Relaxed structures from a DFT study of interstitial Na in GaAs (F-43m)

They can include metastable forms and reference structures, such as a clean host or a free molecule. Learned potentials proposed many of the starting structures, and made any amorphous part.

A periodic cell (As27Ga27Na, charge +1), relaxed in r2SCAN:
55
Lattice="-8.502 0 8.502 0 8.502 8.502 -8.502 8.502 0" pbc="T T T"
Ga -0.024 0.019 0.028
Ga -2.848 2.847 0.033
Ga -5.701 5.701 0.036
Ga -2.848 0.031 2.852
Ga -0.029 2.848 2.852
Ga -5.691 2.864 2.865
Ga -8.518 5.703 2.854
Ga -2.859 5.695 2.862
Ga -5.701 8.52 2.852
As -4.276 4.282 4.279
As -7.105 7.109 4.279
As -9.949 9.951 4.277
Ga -5.701 0.031 5.704
Ga -8.521 2.849 5.705
Ga -2.862 2.865 5.692
Ga -5.693 5.695 5.695
Ga -0.031 5.702 5.705
Ga -8.526 8.533 5.661
Ga -2.849 8.52 5.704
Ga -11.26 5.795 5.793
Ga -5.786 11.276 5.789
As -7.106 4.273 7.109
As -4.275 7.109 7.109
As -12.779 9.949 7.107
As -9.947 12.778 7.109
As -9.89 7.164 7.167
As -7.149 9.9 7.154
Ga -5.702 2.849 8.523
Ga -8.528 5.654 8.528
Ga -2.851 5.703 8.519
Ga -11.395 8.534 8.531
Ga -5.657 8.533 8.527
Ga -8.525 11.391 8.527
As -12.777 7.107 9.95
As -7.166 7.166 9.891
As -15.612 9.939 9.943
As -9.901 9.905 9.904
As -12.778 12.779 9.918
As -9.942 15.61 9.946
As -9.946 4.272 9.952
As -4.273 9.95 9.954
As -7.106 12.778 9.952
Ga -5.792 5.797 11.259
Ga -11.274 11.269 11.274
Ga -8.53 8.534 11.397
As -9.944 7.107 12.782
As -12.781 9.915 12.786
As -7.104 9.949 12.783
As -15.638 12.781 12.778
Na -12.78 12.784 12.781
As -9.916 12.778 12.782
As -12.776 15.638 12.78
As -9.938 9.938 15.618
As -12.772 12.78 15.644
As -15.61 15.611 15.616

A periodic cell (As64Ga64Na, charge +1), relaxed in r2SCAN:
129
Lattice="-11.336 0 11.336 0 11.336 11.336 -11.336 11.336 0" pbc="T T T"
Ga -0.002 0.001 0.002
Ga -2.832 2.83 0.002
Ga -5.658 5.658 0.013
Ga -8.512 8.512 0.014
Ga -2.832 0.001 2.831
Ga -5.661 2.833 2.834
Ga -0.002 2.83 2.832
Ga -8.501 5.668 2.841
Ga -2.834 5.66 2.834
Ga -11.336 8.508 2.834
Ga -5.668 8.5 2.841
Ga -8.508 11.334 2.835
As -4.25 4.249 4.25
As -12.752 12.751 4.249
As -7.085 7.084 4.254
As -9.919 9.918 4.251
Ga -5.658 0.014 5.658
Ga -8.501 2.84 5.668
Ga -2.834 2.833 5.66
Ga -11.329 5.668 5.669
Ga -5.667 5.666 5.667
Ga -0.013 5.657 5.658
Ga -14.158 8.511 5.657
Ga -8.502 8.502 5.667
Ga -2.841 8.501 5.668
Ga -11.335 11.334 5.662
Ga -5.669 11.328 5.668
Ga -8.512 14.157 5.658
As -7.085 4.253 7.084
As -9.916 7.084 7.085
As -4.254 7.084 7.084
As -12.746 9.917 7.084
As -7.085 9.915 7.085
As -9.918 12.744 7.084
As -15.586 12.76 7.084
As -12.761 15.587 7.084
Ga -8.513 0.014 8.513
Ga -11.336 2.833 8.509
Ga -5.669 2.84 8.501
Ga -14.157 5.657 8.512
Ga -8.503 5.666 8.503
Ga -2.841 5.668 8.501
Ga -11.329 8.501 8.501
Ga -5.667 8.502 8.502
Ga -0.014 8.512 8.511
Ga -8.501 11.328 8.501
Ga -2.835 11.334 8.508
Ga -14.147 11.358 8.482
Ga -11.357 14.149 8.481
Ga -5.659 14.158 8.512
Ga -16.898 8.608 8.608
Ga -8.607 16.898 8.607
As -9.92 4.249 9.919
As -12.745 7.084 9.918
As -7.085 7.084 9.916
As -9.922 9.921 9.921
As -4.251 9.918 9.919
As -7.084 12.745 9.917
As -18.421 12.76 9.919
As -12.752 12.754 9.921
As -15.585 15.584 9.92
As -12.76 18.421 9.918
As -15.521 9.985 9.984
As -9.985 15.522 9.985
Ga -8.51 2.833 11.336
Ga -11.336 5.66 11.335
Ga -5.669 5.668 11.328
Ga -8.502 8.501 11.328
Ga -2.835 8.508 11.335
Ga -11.335 11.334 11.334
Ga -5.662 11.334 11.335
Ga -14.172 14.172 11.334
Ga -14.149 8.481 11.357
Ga -17.024 11.358 11.358
Ga -8.481 14.149 11.356
Ga -11.358 17.024 11.358
As -9.919 7.084 12.745
As -7.085 9.917 12.746
As -18.422 15.586 12.744
As -15.588 18.421 12.744
As -12.752 4.248 12.752
As -15.587 7.083 12.76
As -18.42 9.918 12.761
As -12.753 9.92 12.752
As -21.257 12.751 12.754
As -15.585 12.754 12.753
As -9.921 12.754 12.751
As -4.249 12.751 12.752
As -12.754 15.584 12.754
As -7.084 15.587 12.76
As -9.918 18.421 12.76
As -12.752 21.256 12.752
Ga -11.358 8.482 14.148
Ga -8.483 11.358 14.146
Ga -17.025 14.148 14.149
Ga -14.15 17.025 14.149
Ga -8.513 5.657 14.156
Ga -5.658 8.511 14.157
Ga -14.172 11.334 14.171
Ga -11.335 14.172 14.171
As -9.984 9.985 15.521
As -15.521 15.521 15.521
As -12.76 7.084 15.587
As -15.584 9.92 15.584
As -18.421 12.745 15.588
As -12.754 12.754 15.584
As -7.085 12.759 15.586
As -21.256 15.585 15.585
As -9.921 15.584 15.584
As -18.422 18.421 15.559
As -12.745 18.421 15.587
As -15.586 21.256 15.586
Ga -8.608 8.608 16.898
Ga -16.898 16.899 16.898
Ga -11.358 11.358 17.023
Ga -14.15 14.149 17.025
As -12.761 9.918 18.42
As -15.588 12.745 18.421
As -9.919 12.76 18.421
As -18.42 15.56 18.419
As -12.745 15.586 18.422
As -21.283 18.42 18.421
Na -18.422 18.423 18.421
As -15.559 18.421 18.421
As -18.422 21.284 18.421
As -12.754 12.751 21.256
As -15.585 15.585 21.256
As -18.421 18.421 21.282
As -21.256 21.254 21.256

A periodic cell (As27Ga27Na, charge +1), relaxed in r2SCAN:
55
Lattice="-8.502 0 8.502 0 8.502 8.502 -8.502 8.502 0" pbc="T T T"
Ga -2.82 0.07 2.791
Ga -8.417 5.658 2.797
As -4.23 4.238 4.206
As -7.052 7.087 4.22
As -9.886 9.923 4.224
Ga -2.817 2.831 5.623
Ga -5.642 5.65 5.615
Ga -8.478 8.495 5.63
Ga -5.703 0.035 5.675
Ga -8.43 2.761 5.678
Ga -11.317 5.661 5.695
As -7.067 4.254 7.04
As -4.249 7.089 7.025
As -12.716 9.901 7.042
As -7.069 9.92 7.04
As -9.9 12.742 7.037
As -9.887 7.088 7.056
Ga -8.434 0.035 8.404
Ga -5.709 2.755 8.401
Ga -2.827 5.67 8.399
Ga -5.658 8.5 8.45
Ga -8.493 5.651 8.464
Ga -11.32 8.478 8.469
Ga -8.488 11.329 8.455
As -12.814 12.677 9.802
As -9.843 15.642 9.824
As -9.902 4.237 9.875
As -12.728 7.062 9.877
As -7.084 7.091 9.858
As -15.57 9.899 9.895
As -9.895 9.899 9.863
As -4.25 9.927 9.861
As -7.058 12.733 9.865
Ga -8.491 2.828 11.29
Ga -11.317 5.648 11.292
Ga -5.726 5.657 11.282
Ga -14.14 8.474 11.287
Ga -8.5 8.482 11.29
Ga -11.326 11.263 11.288
Ga -5.649 11.333 11.295
Na -11.323 14.149 11.286
As -9.905 7.068 12.704
As -12.747 9.895 12.715
As -7.07 9.901 12.69
As -15.583 12.734 12.718
As -9.834 12.672 12.777
As -12.795 15.635 12.77
Ga -8.497 5.656 14.119
Ga -11.319 8.48 14.111
Ga -14.154 11.325 14.123
As -9.919 9.901 15.54
As -15.57 15.556 15.542
As -12.747 12.733 15.555
Ga -11.317 11.331 16.962
Ga -14.147 14.158 16.968

A periodic cell (As27Ga27Na, charge +1), relaxed in HSE06:
55
Lattice="-8.502 0 8.502 0 8.502 8.502 -8.502 8.502 0" pbc="T T T"
Ga -0.023 0.022 0.027
Ga -2.849 2.849 0.031
Ga -5.697 5.699 0.029
Ga -2.849 0.026 2.853
Ga -0.027 2.849 2.853
Ga -5.689 2.865 2.864
Ga -8.528 5.697 2.854
Ga -2.861 5.693 2.864
Ga -5.701 8.524 2.855
As -4.276 4.281 4.279
As -7.106 7.101 4.27
As -9.951 9.952 4.272
Ga -5.701 0.026 5.704
Ga -8.524 2.848 5.705
Ga -2.862 2.865 5.691
Ga -5.691 5.694 5.692
Ga -0.025 5.7 5.7
Ga -8.524 8.532 5.652
Ga -2.851 8.524 5.704
Ga -11.256 5.803 5.801
Ga -5.79 11.266 5.793
As -7.101 4.27 7.104
As -4.266 7.101 7.108
As -12.784 9.953 7.102
As -9.95 12.787 7.103
As -9.877 7.176 7.177
As -7.167 9.893 7.172
Ga -5.703 2.848 8.526
Ga -8.527 5.645 8.528
Ga -2.85 5.697 8.53
Ga -11.405 8.53 8.53
Ga -5.648 8.532 8.526
Ga -8.529 11.407 8.532
As -7.176 7.178 9.878
As -15.613 9.941 9.946
As -9.888 9.888 9.891
As -12.786 12.779 9.929
As -9.94 15.613 9.945
As -9.95 4.27 9.955
As -12.784 7.104 9.955
As -4.268 9.952 9.956
As -7.1 12.787 9.954
Ga -5.799 5.805 11.255
Ga -11.263 11.268 11.263
Ga -8.529 8.531 11.408
As -9.95 7.104 12.788
As -12.774 9.928 12.779
As -7.099 9.953 12.787
As -15.626 12.778 12.775
Na -12.778 12.786 12.78
As -9.927 12.778 12.79
As -12.777 15.631 12.78
As -9.941 9.941 15.618
As -12.77 12.777 15.632
As -15.612 15.611 15.617

A periodic cell (As27Ga27Na, net moment 1 μB), relaxed in HSE06:
55
Lattice="-8.502 0 8.502 0 8.502 8.502 -8.502 8.502 0" pbc="T T T"
Ga -0.024 0.024 0.028
Ga -2.853 2.854 0.029
Ga -5.699 5.698 0.037
Ga -2.851 0.029 2.854
Ga -5.692 2.861 2.862
Ga -0.024 2.856 2.86
Ga -8.516 5.699 2.854
Ga -2.857 5.697 2.865
Ga -5.696 8.525 2.858
As -4.279 4.282 4.276
As -7.107 7.111 4.275
As -9.951 9.952 4.274
Ga -5.699 0.028 5.701
Ga -8.525 2.854 5.699
Ga -2.86 2.864 5.695
Ga -5.691 5.698 5.698
Ga -0.028 5.693 5.706
Ga -8.524 8.534 5.664
Ga -2.852 8.522 5.701
Ga -11.252 5.791 5.802
Ga -5.779 11.249 5.803
As -7.108 4.273 7.106
As -4.27 7.111 7.107
As -12.783 9.951 7.106
As -9.948 12.78 7.109
As -9.888 7.173 7.169
As -7.167 9.895 7.166
Ga -5.695 2.855 8.53
Ga -8.526 5.655 8.531
Ga -2.848 5.694 8.524
Ga -11.393 8.534 8.533
Ga -5.655 8.525 8.528
Ga -8.525 11.384 8.529
As -9.95 4.274 9.95
As -12.782 7.109 9.949
As -7.171 7.173 9.885
As -15.614 9.945 9.944
As -9.89 9.896 9.888
As -4.274 9.953 9.947
As -12.772 12.781 9.924
As -7.109 12.78 9.947
As -9.943 15.615 9.944
Ga -5.795 5.792 11.259
Ga -11.256 11.249 11.275
Ga -8.529 8.525 11.399
As -9.947 7.109 12.786
As -12.781 9.927 12.778
As -7.109 9.951 12.781
As -15.632 12.781 12.786
Na -12.776 12.779 12.782
As -9.923 12.786 12.773
As -12.778 15.637 12.778
As -9.943 9.945 15.614
As -12.782 12.787 15.635
As -15.613 15.615 15.615

A periodic cell (As27Ga27Na, charge +1), relaxed in DD-RSH-CAM:
55
Lattice="-8.502 0 8.502 0 8.502 8.502 -8.502 8.502 0" pbc="T T T"
Ga -0.023 0.022 0.027
Ga -2.85 2.849 0.029
Ga -5.696 5.698 0.027
Ga -2.85 0.024 2.854
Ga -0.024 2.85 2.854
Ga -5.688 2.865 2.865
Ga -8.53 5.695 2.855
Ga -2.861 5.692 2.864
Ga -5.699 8.526 2.857
As -4.276 4.281 4.279
As -7.105 7.101 4.269
As -9.953 9.954 4.271
Ga -8.524 8.532 5.649
Ga -5.7 0.023 5.703
Ga -8.526 2.849 5.704
Ga -2.862 2.866 5.69
Ga -5.69 5.694 5.692
Ga -0.022 5.698 5.699
Ga -2.852 8.526 5.703
Ga -11.254 5.806 5.803
Ga -5.792 11.264 5.795
As -7.1 4.269 7.103
As -4.265 7.1 7.108
As -12.785 9.954 7.101
As -9.951 12.789 7.102
As -9.873 7.18 7.182
As -7.171 9.89 7.175
Ga -5.701 2.849 8.528
Ga -8.527 5.642 8.528
Ga -2.851 5.696 8.532
Ga -11.408 8.53 8.53
Ga -5.645 8.532 8.526
Ga -8.529 11.409 8.532
As -7.18 7.183 9.874
As -15.612 9.941 9.946
As -9.885 9.885 9.888
As -12.786 12.779 9.936
As -9.941 15.613 9.945
As -9.951 4.269 9.956
As -12.785 7.103 9.955
As -4.267 9.953 9.957
As -7.099 12.788 9.955
Ga -5.802 5.807 11.253
Ga -11.261 11.266 11.262
Ga -8.528 8.531 11.411
As -9.951 7.103 12.789
As -12.774 9.935 12.779
As -7.098 9.954 12.789
As -15.62 12.779 12.774
Na -12.779 12.786 12.78
As -9.934 12.778 12.79
As -12.777 15.625 12.78
As -9.942 9.941 15.618
As -12.769 12.777 15.626
As -15.611 15.61 15.616

A periodic cell (As27Ga27Na, net moment 1 μB), relaxed in DD-RSH-CAM:
55
Lattice="-8.502 0 8.502 0 8.502 8.502 -8.502 8.502 0" pbc="T T T"
Ga -0.026 0.025 0.026
Ga -2.855 2.855 0.025
Ga -5.7 5.698 0.031
Ga -2.853 0.027 2.853
Ga -5.694 2.862 2.86
Ga -0.02 2.859 2.863
Ga -8.521 5.699 2.853
Ga -2.856 5.699 2.866
Ga -5.693 8.531 2.862
As -4.279 4.282 4.277
As -7.104 7.11 4.273
As -9.949 9.953 4.274
Ga -5.7 0.026 5.698
Ga -8.529 2.854 5.697
Ga -2.859 2.867 5.697
Ga -5.69 5.699 5.7
Ga -0.028 5.689 5.704
Ga -8.522 8.534 5.662
Ga -2.856 8.522 5.697
Ga -11.252 5.793 5.801
Ga -5.785 11.239 5.806
As -7.107 4.271 7.107
As -4.264 7.111 7.107
As -12.784 9.952 7.107
As -9.947 12.785 7.109
As -9.883 7.176 7.175
As -7.172 9.893 7.178
Ga -5.693 2.859 8.534
Ga -8.526 5.652 8.531
Ga -2.85 5.69 8.525
Ga -11.396 8.534 8.536
Ga -5.652 8.519 8.524
Ga -8.528 11.386 8.527
As -7.175 7.178 9.882
As -15.613 9.944 9.946
As -9.879 9.895 9.883
As -4.274 9.954 9.947
As -12.769 12.784 9.933
As -7.108 12.785 9.947
As -9.944 15.617 9.942
As -9.949 4.271 9.951
As -12.784 7.107 9.953
Ga -5.802 5.787 11.253
Ga -11.254 11.238 11.268
Ga -8.533 8.519 11.402
As -9.948 7.11 12.792
As -12.778 9.941 12.782
As -7.109 9.953 12.78
As -15.624 12.783 12.791
Na -12.777 12.775 12.78
As -9.929 12.787 12.772
As -12.78 15.629 12.776
As -9.944 9.946 15.612
As -12.781 12.788 15.628
As -15.614 15.618 15.614
